Tetragonal Mg2Ta2Ti from first principles

This crystal was modelled from Mg2Hf2Ti (I4/mmm) by replacing Hf by Ta.

r2SCAN: meta-GGA DFT (our DFT code), gave the structure
HSE06: hybrid DFT (our DFT code), relaxed for itself
PBEsol: plane-wave DFT (our DFT code), relaxed for itself
MACE-MPA-0: machine-learned potential, relaxed for itself

Computing times, on virtual CPUs of a shared AMD EPYC server
Method | k-points | One run
r2SCAN (our DFT code) | 12×12×12 | 51 s on 1 CPU
r2SCAN (VASP) | 12×12×12 | not given
PBEsol (our DFT code) | 12×12×12 | 28 s on 1 CPU
r2SCAN (our DFT code, second run) | 12×12×12 | 42 s on 1 CPU
mBEEF (VASP) | 12×12×12 | not given
HSE06 (our DFT code) | 10×10×10 | 71 s on 8 CPUs
MACE-MPA-0 | n/a | under 1 s on 1 CPU
PBEsol+DMFT (w2dynamics) | 12×12×12 | not given
One run is the wall time to compute the 5-atom cell from scratch, at fixed geometry with those k-points, plus any analysis of its bands, orbitals and charges, which differs between methods. DMFT's k-points and times are for primitive cells, which can have fewer atoms, and one run covers its bands and all the iterations of its loop.

A machine-learned potential finds that this structure, once disturbed, distorts and gains at least 26 meV per atom. HSE06 tends to make a metal's bands too wide and its moments too large, so a GGA is often nearer to measurement. The density of states is a broadened average over interpolated bands, and can be 20% or more from the value at the Fermi level itself.

Tetragonal, I4/mmm (No. 139), with a = 2.826 Å, c = 23.607 Å
Mg 4e (0, 0, 0.1959)
Ti 2a (0, 0, 0)
Ta 4e (0, 0, 0.4051)

Property | Method and value
Formation energy (eV/atom) | r2SCAN gives 0.166, HSE06 gives 0.163, PBEsol gives 0.180, MACE-MPA-0 gives 0.159
Volume per atom (Å³) | r2SCAN gives 18.86, HSE06 gives 18.92, PBEsol gives 18.47, MACE-MPA-0 gives 18.89
Density of states at E_F (states/eV per atom) | r2SCAN gives 0.80, HSE06 gives 0.58, PBEsol gives 0.93
Highest phonon at Γ (cm⁻¹) | r2SCAN gives 253, HSE06 gives 246, PBEsol gives 250, MACE-MPA-0 gives 182

It has no band gap in r2SCAN, and the states at the Fermi level are mainly Ta d and Ti d. It has none in HSE06 either. Dynamical mean-field theory (PBEsol+DMFT in w2dynamics; U = 3.7 eV and J = 0.57 eV on Ti d) describes the paramagnet at 600 K. Such results depend on U and J. The paramagnet is a Fermi liquid. It has a mass enhancement of 1.1 and no large unscreened d moment.

At 0 K, r2SCAN finds no imaginary vibration at the zone centre, though PBEsol finds almost no stiffness against one strain. In r2SCAN it is unstable against its elements.